Crystal record: IrGeTe4 (P2/m)

This crystal was modelled from IrSnS4 (P2/m) by replacing S by Te, then replacing Sn by Ge.

Structure relaxed by r2SCAN+rVV10 in our DFT code. Relaxed separately: rVV10 (our DFT code).

Computing times, on virtual CPUs of a shared AMD EPYC server
Method | k-points | One run
r2SCAN+rVV10 (our DFT code) | 5×9×6 | 46 s on 1 CPU
rVV10 (our DFT code) | 5×9×6 | 43 s on 1 CPU
r2SCAN (our DFT code) | 5×9×6 | 43 s on 1 CPU
OFR2 (VASP) | 5×9×6 | not given
HSE06 (our DFT code) | 4×7×5 | 53 s on 4 CPUs
One run is the wall time to compute the 6-atom cell from scratch, at fixed geometry with those k-points, plus any analysis of its bands, orbitals and charges, which differs between methods.

The density of states is a broadened average over interpolated bands, and can be 20% or more from the value at the Fermi level itself.

The crystal is monoclinic (P2/m). Its primitive cell in fractional coordinates:
a, b, c = 7.013, 4.01, 5.438 Å; α, β, γ = 90°, 91.45°, 90°
Te 0.3516 0 0.258
Te 0.6484 0 0.742
Te 0.1853 0.5 0.7249
Te 0.8147 0.5 0.2751
Ge 0 0 0
Ir 0.5 0.5 0

Property | r2SCAN+rVV10 | rVV10
Formation energy (eV/atom) | −0.193 | −0.133
Volume per atom (Å³) | 25.48 | 27.19
Bulk modulus (GPa) | 61 | 54
Density of states at E_F (states/eV per atom) | 0.36 | 0.45
Shear modulus (GPa) | 33 | 28
Debye temperature from elasticity (K) | 224 | 207
Highest phonon at Γ (cm⁻¹) | n/a | 167

It has no band gap in r2SCAN+rVV10, and the states at the Fermi level are mainly Te p. It has none in HSE06 either.

At 0 K, rVV10 finds no imaginary vibration at the zone centre.